Relaxed structures: SbSBr

One point defect at a time was put into SbSBr: Br vacancy; S-on-Br antisite. The perfect cell has 24 atoms. Its lattice was held, and the atoms relaxed.

A neutral Br vacancy in SbSBr (Pnma), 24-atom cell, spin-polarized, relaxed in PBE+D3(BJ) (VASP):
23
Lattice="0 0 -7.8598 0 8.1806 0 9.7242 0 3.9299" pbc="T T T"
Sb 3.558 3.089 -5.081
S 4.372 5.456 -4.996
S 0.478 1.359 -4.928
Sb 1.31 7.173 -4.89
Br 6.576 8.053 -4.927
Br 3.161 0.104 -2.947
Sb 8.402 0.973 -2.947
S 5.17 2.74 -2.947
Br 1.731 4.234 -2.947
Sb 6.1 5.06 -2.947
S 9.272 6.789 -2.947
S 0.478 1.359 -0.967
Br 8.019 3.935 -1.018
Sb 1.31 7.173 -1.004
Br 6.576 8.053 -0.968
S 4.372 5.456 -0.899
Sb 3.558 3.089 -0.813
Br 3.191 0.144 0.982
Sb 8.45 1.064 0.982
S 5.429 2.724 0.982
Sb 6.188 5.141 0.982
S 9.27 6.855 0.982
Br 8.019 3.935 2.983

A neutral S-on-Br antisite in SbSBr (Pnma), 24-atom cell, spin-polarized, relaxed in PBE+D3(BJ) (VASP):
24
Lattice="0 0 -7.8598 0 8.1806 0 9.7242 0 3.9299" pbc="T T T"
S 1.988 4.214 -6.877
Sb 3.462 3.136 -5.044
S 0.465 1.355 -4.927
S 4.398 5.461 -4.925
Sb 1.286 7.16 -4.91
Br 6.564 8.062 -4.928
Br 3.133 0.088 -2.947
Sb 8.383 0.994 -2.947
S 5.304 2.696 -2.947
Br 1.692 4.223 -2.947
Sb 6.099 5 -2.947
S 9.237 6.807 -2.947
S 0.465 1.355 -0.968
Br 8.069 3.967 -0.957
S 4.398 5.461 -0.97
Sb 1.286 7.16 -0.985
Br 6.564 8.062 -0.967
Sb 3.462 3.136 -0.851
Br 3.153 0.145 0.982
Sb 8.43 1.052 0.982
S 5.336 2.726 0.982
Sb 6.202 5.09 0.982
S 9.245 6.85 0.982
Br 8.069 3.967 2.922
